Computed properties of Cs3Na2Cl5 (P4/mmm)

This crystal was built from Cs3Rb2Cl5 (P4/mmm; itself made from CsCl by substitution) by replacing Rb by Na.

The geometry is from PBE (Quantum ESPRESSO, 80 Ry cutoff) under symmetry constraints. Single-point runs followed with the hybrid HSE06@PBE (GPAW). Values from the machine-learned potential PET-MAD-S 1.6 follow a separate relaxation.

Computing times, on virtual CPUs of a shared server
Method | k-points | One run
PBE (Quantum ESPRESSO) | 6×6×1 | 3.8 min on 4 CPUs
r2SCAN+D4 (VASP) | 6×6×1 | not given
HSE06@PBE (GPAW) | 3×3×1 | not given
PET-MAD-S 1.6 | n/a | under 1 s on 1 CPU
One run is the wall time to compute the 10-atom cell from scratch, at fixed geometry with those k-points, plus any analysis of its bands, orbitals and charges, which differs between methods.

A machine-learned potential finds that this structure, once disturbed, distorts and gains at least 74 meV per atom.

The crystal is tetragonal (P4/mmm). Its primitive cell in JSON:
{"lattice_angstrom": [[3.9245, 0.0, 0.0], [0.0, 3.9245, 0.0], [0.0, 0.0, 20.0843]], "species": ["Cl", "Cl", "Cl", "Cl", "Cl", "Na", "Na", "Cs", "Cs", "Cs"], "fractional": [[0.5, 0.5, 0.7827], [0.5, 0.5, 0.6098], [0.5, 0.5, 0.3902], [0.5, 0.5, 0.2173], [0.5, 0.5, 0.0], [0.0, 0.0, 0.6965], [0.0, 0.0, 0.3035], [0.0, 0.0, 0.8922], [0.0, 0.0, 0.5], [0.0, 0.0, 0.1078]]}

At 0 K, PET-MAD-S 1.6 finds it unstable, with imaginary vibration at the zone centre (down to 76i cm⁻¹).

Method | Band gap (eV) | Formation energy (eV/atom) | Volume per atom (Å³)
PBE | 4.35 | −1.799 | 30.93
HSE06@PBE | 5.60 | n/a | n/a
PET-MAD-S 1.6 | n/a | −2.071 | 29.69

In PBE the gap is indirect; the valence edge is mainly Cl p. Local-orbital LDA in the program SIESTA disagrees on the volume per atom, giving 26.77 Å³.